Crystal record: Ti3Mo3Cu7 (R3m)

Ti3Mo3Cu7 was modelled from Ti3Mo3Co7 (R3m; itself made from Nb6Co7 by substitution) by replacing Co by Cu.

The geometry is from r2SCAN (our DFT code, 500 eV cutoff) under symmetry constraints. Values from PBEsol (Quantum ESPRESSO), the machine-learned potential PET-OMat-S and LDA (VASP) follow a separate relaxation.

Computing times, on virtual CPUs of a shared Intel Xeon (Granite Rapids) server
Method | k-points | One run
r2SCAN (our DFT code) | 7×7×7 | 2.3 min on 4 CPUs
r2SCAN (VASP) | 7×7×7 | not given
PBEsol (Quantum ESPRESSO) | 7×7×7 | not given
LDA (VASP) | 7×7×7 | not given
r2SCAN+rVV10 (our DFT code) | 7×7×7 | 3.9 min on 2 CPUs
PET-OMat-S | n/a | under 1 s on 1 CPU
One run is the wall time to compute the 13-atom cell from scratch, at fixed geometry with those k-points, plus any analysis of its bands, orbitals and charges, which differs between methods.

The density of states is a broadened average over interpolated bands, and can be 20% or more from the value at the Fermi level itself.

Property | r2SCAN | PBEsol | PET-OMat-S | LDA
Formation energy (eV/atom) | 0.058 | 0.041 | 0.062 | 0.040
Volume per atom (Å³) | 13.43 | 13.14 | 13.72 | 12.83
Bulk modulus (GPa) | n/a | n/a | 159 | n/a
Density of states within 0.4 eV of E_F (states/eV per atom) | 0.98 | 1.03 | n/a | 1.01

It has no band gap in r2SCAN, and the states at the Fermi level are mainly Ti d and Mo d.

At 0 K, PET-OMat-S finds no imaginary vibration in a supercell of 52 atoms. In r2SCAN it is unstable against its elements.

The crystal is trigonal (R3m). Its primitive cell in POSCAR format:
Ti3Mo3Cu7
1.0
1.2718 -3.9534 -2.3977
0 0 -4.7954
7.9205 4.0022 2.3977
Ti Cu Mo
3 7 3
Direct
0.3422 0.3422 0.0266
0.4547 0.4547 0.364
0.5507 0.5507 0.6521
0.9999 0.9999 0.9998
0.091 0.5891 0.7711
0.5891 0.091 0.7711
0.091 0.091 0.7711
0.9082 0.4117 0.228
0.4117 0.9082 0.228
0.9082 0.9082 0.228
0.1677 0.1677 0.503
0.8316 0.8316 0.4949
0.6541 0.6541 0.9623